Relaxed structures: YNi2Sb2

Films of YNi2Sb2 with (100) faces were cut to different thicknesses. Each has the bulk's composition, and bare surfaces. Indices refer to the conventional cell of the ordered crystal (P4/nmm). The in-plane lattice was held at the bulk's, and all atoms relaxed.

YNi2Sb2 (P4/nmm), relaxed in PBEsol:
{"group": "P4/nmm", "origin": 2, "cell": {"a": 4.35, "c": 9.917}, "sites": [["Ni", "2a", 0.25, 0.75, 0], ["Ni", "2c", 0.25, 0.25, 0.3724], ["Sb", "2b", 0.25, 0.75, 0.5], ["Sb", "2c", 0.25, 0.25, 0.1269], ["Y", "2c", 0.25, 0.25, 0.7654]]}

YNi2Sb2 (P4/nmm), relaxed in r2SCAN+rVV10:
{"group": "P4/nmm", "origin": 2, "cell": {"a": 4.363, "c": 9.961}, "sites": [["Ni", "2a", 0.25, 0.75, 0], ["Ni", "2c", 0.25, 0.25, 0.3729], ["Sb", "2b", 0.25, 0.75, 0.5], ["Sb", "2c", 0.25, 0.25, 0.1273], ["Y", "2c", 0.25, 0.25, 0.7665]]}

The (100) surface of YNi2Sb2 (P4/nmm), 4.4 Å film, relaxed in r2SCAN:
10
Lattice="4.3796 0 0 0 10.0015 0 0 0 15.175" pbc="T T F"
Sb 2.19 5.078 6.027
Sb 0 1.425 6.314
Ni 0 3.975 6.693
Y 0 7.187 6.989
Ni 2.19 0.334 7.052
Ni 0 9.667 8.123
Y 2.19 2.815 8.187
Ni 2.19 6.026 8.482
Sb 2.19 8.577 8.861
Sb 0 4.924 9.148

The (100) surface of YNi2Sb2 (P4/nmm), 4.4 Å film, relaxed in PBEsol:
10
Lattice="4.3501 0 0 0 9.917 0 0 0 15.175" pbc="T T F"
Sb 2.175 5.035 6.044
Sb 0 1.416 6.309
Ni 0 3.939 6.697
Ni 2.175 0.322 7.046
Y 0 7.141 6.993
Ni 0 9.595 8.129
Y 2.175 2.776 8.182
Ni 2.175 5.978 8.478
Sb 2.175 8.501 8.866
Sb 0 4.882 9.131

The (100) surface of YNi2Sb2 (P4/nmm), 4.4 Å film, relaxed in r2SCAN+rVV10:
10
Lattice="4.3633 0 0 0 9.9609 0 0 0 15.175" pbc="T T F"
Sb 2.182 5.057 6.032
Sb 0 1.414 6.304
Ni 0 3.955 6.695
Ni 2.182 0.319 7.044
Y 0 7.172 6.984
Ni 0 9.642 8.131
Y 2.182 2.789 8.191
Ni 2.182 6.006 8.48
Sb 2.182 8.547 8.871
Sb 0 4.904 9.143

The (100) surface of YNi2Sb2 (P4/nmm), 6.5 Å film, relaxed in r2SCAN:
15
Lattice="4.3796 0 0 0 10.0015 0 0 0 17.3501" pbc="T T F"
Sb 2.19 5.123 6.066
Sb 0 1.336 6.409
Ni 0 3.88 6.476
Y 0 7.344 6.766
Ni 2.19 0.254 6.995
Y 2.19 2.473 8.675
Sb 0 4.852 8.675
Ni 2.19 5.982 8.675
Sb 2.19 8.493 8.675
Ni 0 9.984 8.675
Ni 2.19 0.254 10.355
Y 0 7.344 10.584
Sb 0 1.336 10.941
Ni 0 3.88 10.874
Sb 2.19 5.123 11.285

The (100) surface of YNi2Sb2 (P4/nmm), 6.5 Å film, relaxed in PBEsol:
15
Lattice="4.3501 0 0 0 9.917 0 0 0 17.3501" pbc="T T F"
Sb 2.175 5.076 6.113
Sb 0 1.32 6.421
Ni 0 3.836 6.483
Y 0 7.316 6.785
Ni 2.175 0.225 6.969
Y 2.175 2.448 8.675
Sb 0 4.814 8.675
Ni 2.175 5.944 8.675
Sb 2.175 8.428 8.675
Ni 0 9.905 8.675
Ni 2.175 0.225 10.381
Y 0 7.316 10.565
Sb 0 1.32 10.929
Ni 0 3.836 10.867
Sb 2.175 5.076 11.237

The (100) surface of YNi2Sb2 (P4/nmm), 6.5 Å film, relaxed in r2SCAN+rVV10:
15
Lattice="4.3633 0 0 0 9.9609 0 0 0 17.3501" pbc="T T F"
Sb 2.182 5.102 6.077
Sb 0 1.324 6.407
Ni 0 3.858 6.483
Y 0 7.339 6.761
Ni 2.182 0.238 6.985
Y 2.182 2.461 8.675
Sb 0 4.837 8.675
Ni 2.182 5.962 8.675
Sb 2.182 8.46 8.675
Ni 0 9.943 8.675
Ni 2.182 0.238 10.365
Y 0 7.339 10.589
Sb 0 1.324 10.943
Ni 0 3.858 10.867
Sb 2.182 5.102 11.273

The (100) surface of YNi2Sb2 (P4/nmm), 8.7 Å film, relaxed in r2SCAN:
20
Lattice="4.3796 0 0 0 10.0015 0 0 0 19.5251" pbc="T T F"
Sb 2.19 5.143 6.092
Sb 0 1.316 6.238
Ni 0 3.856 6.517
Ni 2.19 0.214 6.919
Y 0 7.524 6.917
Y 2.19 2.495 8.414
Ni 0 9.961 8.372
Ni 2.19 6.215 8.556
Sb 0 4.971 8.667
Sb 2.19 8.716 8.923
Sb 0 1.286 10.602
Sb 2.19 5.03 10.858
Ni 0 3.786 10.969
Y 0 7.506 11.112
Ni 2.19 0.041 11.153
Y 2.19 2.478 12.608
Ni 0 9.787 12.606
Ni 2.19 6.145 13.008
Sb 2.19 8.685 13.288
Sb 0 4.858 13.433

The (100) surface of YNi2Sb2 (P4/nmm), 8.7 Å film, relaxed in PBEsol:
20
Lattice="4.3501 0 0 0 9.917 0 0 0 19.5251" pbc="T T F"
Sb 2.175 5.081 6.136
Sb 0 1.29 6.252
Ni 0 3.801 6.533
Ni 2.175 0.178 6.915
Y 0 7.482 6.935
Y 2.175 2.462 8.448
Ni 0 9.879 8.387
Ni 2.175 6.171 8.564
Sb 0 4.925 8.671
Sb 2.175 8.647 8.942
Sb 0 1.27 10.583
Sb 2.175 4.992 10.854
Ni 0 3.746 10.961
Ni 2.175 0.038 11.138
Y 0 7.455 11.077
Y 2.175 2.435 12.59
Ni 0 9.739 12.61
Ni 2.175 6.116 12.992
Sb 2.175 8.627 13.274
Sb 0 4.836 13.389

The (100) surface of YNi2Sb2 (P4/nmm), 8.7 Å film, relaxed in r2SCAN+rVV10:
20
Lattice="4.3633 0 0 0 9.9609 0 0 0 19.5251" pbc="T T F"
Sb 2.182 5.121 6.1
Sb 0 1.302 6.245
Ni 0 3.835 6.522
Ni 2.182 0.197 6.922
Y 0 7.506 6.91
Y 2.182 2.485 8.43
Ni 0 9.923 8.386
Ni 2.182 6.187 8.56
Sb 0 4.95 8.666
Sb 2.182 8.676 8.928
Sb 0 1.285 10.597
Sb 2.182 5.01 10.859
Ni 0 3.774 10.965
Ni 2.182 0.038 11.139
Y 0 7.475 11.095
Y 2.182 2.455 12.615
Ni 0 9.764 12.603
Ni 2.182 6.126 13.003
Sb 2.182 8.659 13.281
Sb 0 4.84 13.425
